Relaxed structures: HfPdGe

In HfPdGe, one Ge atom in 12 was replaced by As, In or Sn. All runs used one cell of 36 atoms, in which the atoms and the lattice relaxed.

HfPdGe (P63mc), relaxed in BEEF-vdW (VASP):
{"group": "P6_3mc", "cell": {"a": 4.323, "c": 6.59}, "sites": [["Ge", "2b", "1/3", "2/3", 0.7747], ["Hf", "2a", 0, 0, 0.4982], ["Pd", "2b", "1/3", "2/3", 0.18]]}

HfPdGe (P63mc), relaxed in HSE06 (our DFT code):
{"group": "P6_3mc", "cell": {"a": 4.265, "c": 6.634}, "sites": [["Ge", "2b", "1/3", "2/3", 0.2223], ["Hf", "2a", 0, 0, 0.0012], ["Pd", "2b", "1/3", "2/3", 0.8237]]}

As substituting for Ge in HfPdGe (P63mc), 1 in 12, relaxed in r2SCAN (our DFT code):
{"group": "P31m", "cell": {"a": 7.409, "c": 13.192}, "sites": [["As", "1a", 0, 0, 0.3872], ["Ge", "1a", 0, 0, 0.8881], ["Ge", "2b", "1/3", "2/3", 0.3894], ["Ge", "2b", "1/3", "2/3", 0.8888], ["Ge", "3c", 0, 0.3338, 0.138], ["Ge", "3c", 0, 0.3342, 0.6382], ["Hf", "3c", 0, 0.6664, 0.5015], ["Hf", "3c", 0, 0.667, 0], ["Hf", "3c", 0, 0.6675, 0.7503], ["Hf", "3c", 0, 0.668, 0.2492], ["Pd", "1a", 0, 0, 0.0883], ["Pd", "1a", 0, 0, 0.5893], ["Pd", "2b", "1/3", "2/3", 0.0881], ["Pd", "2b", "1/3", "2/3", 0.588], ["Pd", "3c", 0, 0.3342, 0.8373], ["Pd", "3c", 0, 0.3373, 0.3373]]}

As substituting for Ge in HfPdGe (P63mc), 1 in 12, relaxed in PBEsol (our DFT code):
{"group": "P31m", "cell": {"a": 7.382, "c": 12.981}, "sites": [["As", "1a", 0, 0, 0.3868], ["Ge", "1a", 0, 0, 0.8867], ["Ge", "2b", "1/3", "2/3", 0.3875], ["Ge", "2b", "1/3", "2/3", 0.8872], ["Ge", "3c", 0, 0.3334, 0.1365], ["Ge", "3c", 0, 0.3342, 0.6369], ["Hf", "3c", 0, 0.6666, 0.5004], ["Hf", "3c", 0, 0.6667, 0.2485], ["Hf", "3c", 0, 0.6668, 0.9992], ["Hf", "3c", 0, 0.6672, 0.7494], ["Pd", "1a", 0, 0, 0.0903], ["Pd", "1a", 0, 0, 0.592], ["Pd", "2b", "1/3", "2/3", 0.0903], ["Pd", "2b", "1/3", "2/3", 0.59], ["Pd", "3c", 0, 0.3338, 0.8397], ["Pd", "3c", 0, 0.3348, 0.3398]]}

As substituting for Ge in HfPdGe (P63mc), 1 in 12, relaxed in BEEF-vdW (VASP):
{"group": "P31m", "cell": {"a": 7.505, "c": 13.113}, "sites": [["As", "1a", 0, 0, 0.3861], ["Ge", "1a", 0, 0, 0.8865], ["Ge", "2b", "1/3", "2/3", 0.3876], ["Ge", "2b", "1/3", "2/3", 0.8871], ["Ge", "3c", 0, 0.3336, 0.1364], ["Ge", "3c", 0, 0.3344, 0.6366], ["Hf", "3c", 0, 0.6668, 0.5002], ["Hf", "3c", 0, 0.6668, 0.9989], ["Hf", "3c", 0, 0.6673, 0.7491], ["Hf", "3c", 0, 0.6676, 0.2482], ["Pd", "1a", 0, 0, 0.0907], ["Pd", "1a", 0, 0, 0.5931], ["Pd", "2b", "1/3", "2/3", 0.0907], ["Pd", "2b", "1/3", "2/3", 0.5907], ["Pd", "3c", 0, 0.3339, 0.84], ["Pd", "3c", 0, 0.3364, 0.3401]]}

As substituting for Ge in HfPdGe (P63mc), 1 in 12, relaxed in HSE06 (our DFT code):
{"group": "P31m", "cell": {"a": 7.401, "c": 13.196}, "sites": [["As", "1a", 0, 0, 0.3861], ["Ge", "1a", 0, 0, 0.8877], ["Ge", "2b", "1/3", "2/3", 0.3894], ["Ge", "2b", "1/3", "2/3", 0.8887], ["Ge", "3c", 0, 0.334, 0.1379], ["Ge", "3c", 0, 0.3342, 0.6379], ["Hf", "3c", 0, 0.6667, 0.5007], ["Hf", "3c", 0, 0.6671, 0.9993], ["Hf", "3c", 0, 0.6677, 0.7496], ["Hf", "3c", 0, 0.6686, 0.2487], ["Pd", "1a", 0, 0, 0.0889], ["Pd", "1a", 0, 0, 0.5895], ["Pd", "2b", "1/3", "2/3", 0.089], ["Pd", "2b", "1/3", "2/3", 0.5891], ["Pd", "3c", 0, 0.3343, 0.838], ["Pd", "3c", 0, 0.337, 0.3386]]}

In substituting for Ge in HfPdGe (P63mc), 1 in 12, relaxed in r2SCAN (our DFT code):
{"group": "P31m", "cell": {"a": 7.414, "c": 13.34}, "sites": [["Ge", "1a", 0, 0, 0.8894], ["Ge", "2b", "1/3", "2/3", 0.3898], ["Ge", "2b", "1/3", "2/3", 0.8888], ["Ge", "3c", 0, 0.3312, 0.64], ["Ge", "3c", 0, 0.3338, 0.1387], ["Hf", "3c", 0, 0.6604, 0.5016], ["Hf", "3c", 0, 0.6657, 0.7508], ["Hf", "3c", 0, 0.667, 0.9994], ["Hf", "3c", 0, 0.6675, 0.2484], ["In", "1a", 0, 0, 0.3873], ["Pd", "1a", 0, 0, 0.0864], ["Pd", "1a", 0, 0, 0.5911], ["Pd", "2b", "1/3", "2/3", 0.0853], ["Pd", "2b", "1/3", "2/3", 0.5902], ["Pd", "3c", 0, 0.3326, 0.8377], ["Pd", "3c", 0, 0.3458, 0.3349]]}

In substituting for Ge in HfPdGe (P63mc), 1 in 12, relaxed in PBEsol (our DFT code):
{"group": "P31m", "cell": {"a": 7.39, "c": 13.129}, "sites": [["Ge", "1a", 0, 0, 0.8879], ["Ge", "2b", "1/3", "2/3", 0.3886], ["Ge", "2b", "1/3", "2/3", 0.8872], ["Ge", "3c", 0, 0.3312, 0.6384], ["Ge", "3c", 0, 0.3338, 0.1372], ["Hf", "3c", 0, 0.6605, 0.501], ["Hf", "3c", 0, 0.6656, 0.7504], ["Hf", "3c", 0, 0.6669, 0.999], ["Hf", "3c", 0, 0.6674, 0.2479], ["In", "1a", 0, 0, 0.3862], ["Pd", "1a", 0, 0, 0.0883], ["Pd", "1a", 0, 0, 0.5932], ["Pd", "2b", "1/3", "2/3", 0.0872], ["Pd", "2b", "1/3", "2/3", 0.5922], ["Pd", "3c", 0, 0.3326, 0.8396], ["Pd", "3c", 0, 0.3457, 0.3367]]}

In substituting for Ge in HfPdGe (P63mc), 1 in 12, relaxed in BEEF-vdW (VASP):
{"group": "P31m", "cell": {"a": 7.512, "c": 13.262}, "sites": [["Ge", "1a", 0, 0, 0.8879], ["Ge", "2b", "1/3", "2/3", 0.3889], ["Ge", "2b", "1/3", "2/3", 0.887], ["Ge", "3c", 0, 0.3308, 0.6382], ["Ge", "3c", 0, 0.3335, 0.137], ["Hf", "3c", 0, 0.6598, 0.5009], ["Hf", "3c", 0, 0.6654, 0.7501], ["Hf", "3c", 0, 0.6666, 0.2475], ["Hf", "3c", 0, 0.6668, 0.9986], ["In", "1a", 0, 0, 0.3853], ["Pd", "1a", 0, 0, 0.0887], ["Pd", "1a", 0, 0, 0.5931], ["Pd", "2b", "1/3", "2/3", 0.0875], ["Pd", "2b", "1/3", "2/3", 0.5931], ["Pd", "3c", 0, 0.3324, 0.84], ["Pd", "3c", 0, 0.3458, 0.3372]]}

In substituting for Ge in HfPdGe (P63mc), 1 in 12, relaxed in HSE06 (our DFT code):
{"group": "P31m", "cell": {"a": 7.407, "c": 13.346}, "sites": [["Ge", "1a", 0, 0, 0.8892], ["Ge", "2b", "1/3", "2/3", 0.3897], ["Ge", "2b", "1/3", "2/3", 0.8887], ["Ge", "3c", 0, 0.3312, 0.6398], ["Ge", "3c", 0, 0.3338, 0.1386], ["Hf", "3c", 0, 0.6605, 0.5008], ["Hf", "3c", 0, 0.6658, 0.75], ["Hf", "3c", 0, 0.667, 0.9987], ["Hf", "3c", 0, 0.6675, 0.2477], ["In", "1a", 0, 0, 0.3871], ["Pd", "1a", 0, 0, 0.0873], ["Pd", "1a", 0, 0, 0.5918], ["Pd", "2b", "1/3", "2/3", 0.0863], ["Pd", "2b", "1/3", "2/3", 0.5911], ["Pd", "3c", 0, 0.3327, 0.8387], ["Pd", "3c", 0, 0.3461, 0.3357]]}

Sn substituting for Ge in HfPdGe (P63mc), 1 in 12, relaxed in r2SCAN (our DFT code):
{"group": "P31m", "cell": {"a": 7.426, "c": 13.306}, "sites": [["Ge", "1a", 0, 0, 0.8889], ["Ge", "2b", "1/3", "2/3", 0.3895], ["Ge", "2b", "1/3", "2/3", 0.8888], ["Ge", "3c", 0, 0.3313, 0.6404], ["Ge", "3c", 0, 0.3334, 0.1375], ["Hf", "3c", 0, 0.6584, 0.5032], ["Hf", "3c", 0, 0.6661, 0.7517], ["Hf", "3c", 0, 0.6665, 0.2478], ["Hf", "3c", 0, 0.6668, 0.9996], ["Pd", "1a", 0, 0, 0.086], ["Pd", "1a", 0, 0, 0.5897], ["Pd", "2b", "1/3", "2/3", 0.0858], ["Pd", "2b", "1/3", "2/3", 0.59], ["Pd", "3c", 0, 0.3331, 0.8377], ["Pd", "3c", 0, 0.3445, 0.3344], ["Sn", "1a", 0, 0, 0.3874]]}

Sn substituting for Ge in HfPdGe (P63mc), 1 in 12, relaxed in PBEsol (our DFT code):
{"group": "P31m", "cell": {"a": 7.401, "c": 13.082}, "sites": [["Ge", "1a", 0, 0, 0.8874], ["Ge", "2b", "1/3", "2/3", 0.3881], ["Ge", "2b", "1/3", "2/3", 0.8871], ["Ge", "3c", 0, 0.3314, 0.6388], ["Ge", "3c", 0, 0.3333, 0.1359], ["Hf", "3c", 0, 0.6587, 0.5023], ["Hf", "3c", 0, 0.666, 0.7509], ["Hf", "3c", 0, 0.6663, 0.2471], ["Hf", "3c", 0, 0.6668, 0.9988], ["Pd", "1a", 0, 0, 0.0885], ["Pd", "1a", 0, 0, 0.5922], ["Pd", "2b", "1/3", "2/3", 0.0881], ["Pd", "2b", "1/3", "2/3", 0.5922], ["Pd", "3c", 0, 0.333, 0.84], ["Pd", "3c", 0, 0.3443, 0.3367], ["Sn", "1a", 0, 0, 0.3861]]}

Sn substituting for Ge in HfPdGe (P63mc), 1 in 12, relaxed in BEEF-vdW (VASP):
{"group": "P31m", "cell": {"a": 7.523, "c": 13.22}, "sites": [["Ge", "1a", 0, 0, 0.8873], ["Ge", "2b", "1/3", "2/3", 0.3884], ["Ge", "2b", "1/3", "2/3", 0.887], ["Ge", "3c", 0, 0.3312, 0.6385], ["Ge", "3c", 0, 0.3332, 0.1359], ["Hf", "3c", 0, 0.6584, 0.5021], ["Hf", "3c", 0, 0.6659, 0.7507], ["Hf", "3c", 0, 0.6662, 0.2468], ["Hf", "3c", 0, 0.6668, 0.9985], ["Pd", "1a", 0, 0, 0.0888], ["Pd", "1a", 0, 0, 0.5923], ["Pd", "2b", "1/3", "2/3", 0.0885], ["Pd", "2b", "1/3", "2/3", 0.5928], ["Pd", "3c", 0, 0.333, 0.8403], ["Pd", "3c", 0, 0.3447, 0.3371], ["Sn", "1a", 0, 0, 0.3855]]}

Sn substituting for Ge in HfPdGe (P63mc), 1 in 12, relaxed in HSE06 (our DFT code):
{"group": "P31m", "cell": {"a": 7.419, "c": 13.309}, "sites": [["Ge", "1a", 0, 0, 0.8888], ["Ge", "2b", "1/3", "2/3", 0.3893], ["Ge", "2b", "1/3", "2/3", 0.8886], ["Ge", "3c", 0, 0.3313, 0.6402], ["Ge", "3c", 0, 0.3334, 0.1374], ["Hf", "3c", 0, 0.6584, 0.5023], ["Hf", "3c", 0, 0.6661, 0.7509], ["Hf", "3c", 0, 0.6664, 0.2473], ["Hf", "3c", 0, 0.6669, 0.999], ["Pd", "1a", 0, 0, 0.087], ["Pd", "1a", 0, 0, 0.5903], ["Pd", "2b", "1/3", "2/3", 0.0867], ["Pd", "2b", "1/3", "2/3", 0.5907], ["Pd", "3c", 0, 0.3331, 0.8385], ["Pd", "3c", 0, 0.3444, 0.3354], ["Sn", "1a", 0, 0, 0.3873]]}
